Computed properties of NbCoNiAl (P-43m)

This crystal was modelled from NbCoNiAl (F-43m) by rearranging the Co and Ni atoms into a pattern of space group P-43m.

We optimised the atoms and lattice with plane-wave PBEsol in VASP, keeping the symmetry. We then ran MS-B86bl (VASP) on the result. For comparison we relaxed it with the machine-learned potential SevenNet-l3i5 and r2SCAN (VASP).

Computing times, on virtual CPUs of a shared Intel Xeon server
Method | k-points | One run
PBEsol (VASP) | 5×5×5 | not given
MS-B86bl (VASP) | 5×5×5 | not given
r2SCAN (VASP) | 5×5×5 | not given
SevenNet-l3i5 | n/a | 1.4 s on 1 CPU
PBEsol+DMFT (w2dynamics) | 6×6×6 | 17 min on 16 CPUs
One run is the wall time to compute the 16-atom cell from scratch, at fixed geometry with those k-points, plus any analysis of its bands, orbitals and charges, which differs between methods. DMFT's k-points and times are for primitive cells, which can have fewer atoms, and one run covers its bands and all the iterations of its loop.

MS-B86bl is a meta-GGA “made simple”, meant for molecules on metals. The density of states is a broadened average over interpolated bands, and can be 20% or more from the value at the Fermi level itself. Bulk NbCoNiAl (P-43m order) was computed with parallel spins. At its relaxed geometry under PBEsol, one antiparallel start ends about 45 meV per magnetic atom higher, and no other order was tried.

The crystal is cubic, P-43m (No. 215), with a = 5.907 Å. Its sites are Al 4e (0.251, 0.251, 0.749); Co 3d (0, 0, 1/2), 1a (0, 0, 0); Ni 1b (1/2, 1/2, 1/2), 3c (0, 1/2, 1/2); Nb 4e (0.249, 0.249, 0.249).

At 0 K, SevenNet-l3i5 finds it unstable, with imaginary vibration at the zone centre (down to 82i cm⁻¹). In PBEsol another ordering, of space group P4/nmm, lies 6 meV/atom lower.

Method | Formation energy (eV/atom) | Spin moment per atom (μB) | Volume per atom (Å³) | Density of states within 0.4 eV of E_F (states/eV per atom)
PBEsol | −0.430 | 0.28 | 12.88 | 0.78
SevenNet-l3i5 | −0.467 | n/a | 13.33 | n/a
MS-B86bl | n/a | 0.36 | n/a | 0.53
r2SCAN | n/a | 0.37 | n/a | 0.51

It has no band gap in PBEsol, and the states at the Fermi level are mainly Co d, Ni d and Nb d. With 7×7×7 k-points in place of 5×5×5, PBEsol gives a spin moment per atom of 0.25 μB. Dynamical mean-field theory (PBEsol+DMFT in w2dynamics; U = 7.3 eV and J = 0.88 eV on Co d; U = 3 eV and J = 0.48 eV on Nb d; U = 8.5 eV and J = 0.93 eV on Ni d) describes the paramagnet at 600 K. Such results depend on U and J. The paramagnet is a metal whose quasiparticles are damped, so its mass enhancement is rough. It has a mass enhancement of 1.8 and unscreened d moments of up to 0.8 μB.